Crystal record: Mg2HgCdSe4 (P31m)

Mg2HgCdSe4 was modelled from Mg2HgZnTe4 (P3m1; itself made from ZnTe by substitution) by replacing Zn by Cd, then replacing Te by Se, then rearranging the Cd and Hg atoms into a pattern of space group P31m.

The geometry is from HSE06 (VASP, 450 eV cutoff) under symmetry constraints. Values from r2SCAN (VASP) follow a separate relaxation.

Computing times, on virtual CPUs of a shared AMD EPYC server
Method | k-points | One run
HSE06 (VASP) | 2×2×2 | 6.4 min on 12 CPUs
r2SCAN (VASP) | 3×3×2 | 6 min on 2 CPUs
MS0 (VASP) | 3×3×2 | 4.6 min on 2 CPUs
PBE0 (VASP) | 2×2×1 | 2.2 min on 8 CPUs
One run is the wall time to compute the 24-atom cell from scratch, at fixed geometry with those k-points, plus any analysis of its bands, orbitals and charges, which differs between methods. Semilocal runs correct the energies, forces and stresses of HSE06 (VASP) for a coarse k-mesh, and a single run's time leaves them out.

Spin-orbit coupling is left out of the properties listed below, though the crystal holds Hg. The HSE06 k-mesh is coarse, which can put its gap about 0.05 eV off.

data_Mg2HgCdSe4
_symmetry_space_group_name_H-M 'P31m'
_symmetry_Int_Tables_number 157
_cell_length_a 7.435
_cell_length_b 7.435
_cell_length_c 13.926
_cell_angle_alpha 90
_cell_angle_beta 90
_cell_angle_gamma 120
loop_
_atom_site_label
_atom_site_fract_x
_atom_site_fract_y
_atom_site_fract_z
Mg1 0 0.3323 0.9987
Mg2 0 0.3345 0.4983
Cd1 0.3333 0.6667 0.2517
Hg1 0 0 0.2531
Se1 0 0.3345 0.1842
Se2 0.3333 0.6667 0.4429
Se3 0 0 0.4449
Se4 0 0.3321 0.6839
Se5 0.3333 0.6667 0.9447
Se6 0 0 0.9431
Hg2 0.3333 0.6667 0.7529
Cd2 0 0 0.7522

Property | Method and value
Band gap (eV) | HSE06 gives 1.65, r2SCAN gives 1.17
Formation energy (eV/atom) | HSE06 gives −0.968, r2SCAN gives −0.974
Volume per atom (Å³) | HSE06 gives 27.78, r2SCAN gives 27.73

In HSE06 the gap is direct in this ordered cell; the valence edge is mainly Se p; the conduction edge is mainly Se s and Hg s. PBE0 typically makes a semiconductor's gap 0.5 eV too wide. The hybrid PBE0 in the program VASP disagrees on the band gap, giving 2.32 eV. PBEsol in the program VASP disagrees on the band gap, giving 0.68 eV.

At 0 K, the machine-learned potential PET-OMat-S+D3(BJ) finds no imaginary vibration at the zone centre.